CuAgZn4In2Se8 (Amm2)

CuAgZn4In2Se8 was modelled from CuZn2InSe4 (I-42m) by replacing 50% of the Cu by Ag in an ordered pattern.

Method
We optimised the atoms and lattice with plane-wave PBEsol in GPAW, keeping the symmetry. We then ran the hybrid PBEsol0 (VASP) on the result. For comparison we relaxed it with the machine-learned potential PET-MAD-S 1.6.

Computing times, on virtual CPUs of a shared server
Method | k-points | One run
PBEsol (GPAW) | 4×4×3 | 3 min on 8 CPUs
r2SCAN (VASP) | 4×4×3 | not given
PBEsol0 (VASP) | 2×2×2 | not given
PET-MAD-S 1.6 | n/a | under 1 s on 1 CPU
One run is the wall time to compute the 16-atom cell from scratch, at fixed geometry with those k-points, plus any analysis of its bands, orbitals and charges, which differs between methods.

Structure
The crystal is orthorhombic (Amm2). Its primitive cell in POSCAR format:
CuAgZn4In2Se8
1.0
2.8778 2.8778 -5.7759
2.8778 2.8778 5.7759
5.7612 -5.7612 0
Ag Cu Zn Se In
1 1 4 8 2
Direct
0.9998 0.0002 0
0.5005 0.4995 0.5
0.9982 0.4981 0.7446
0.5019 0.0018 0.2554
0.9982 0.4981 0.2554
0.5019 0.0018 0.7446
0.1102 0.3855 0
0.6104 0.8619 0.5
0.6276 0.3724 0.2653
0.1356 0.8644 0.7507
0.6145 0.8898 0
0.1381 0.3896 0.5
0.6276 0.3724 0.7347
0.1356 0.8644 0.2493
0.4998 0.5002 0
0.0001 0.9999 0.5

Stability
At 0 K, PET-MAD-S 1.6 finds no imaginary vibration at the zone centre. Its PBEsol energy of mixing from CuZn2InSe4 and AgZn2InSe4 in the I-42m structure is +3 meV/atom.

Properties
Property | PBEsol | PBEsol0 | PET-MAD-S 1.6
Band gap (eV) | 0.30 | 2.08 | n/a
Formation energy (eV/atom) | −0.517 | n/a | −0.692
Volume per atom (Å³) | 23.94 | n/a | 24.43
Bulk modulus (GPa) | n/a | n/a | 57

In PBEsol the gap is direct in this ordered cell; the valence edge is mainly Se p and Cu d; the conduction edge is mainly Se s and Zn s.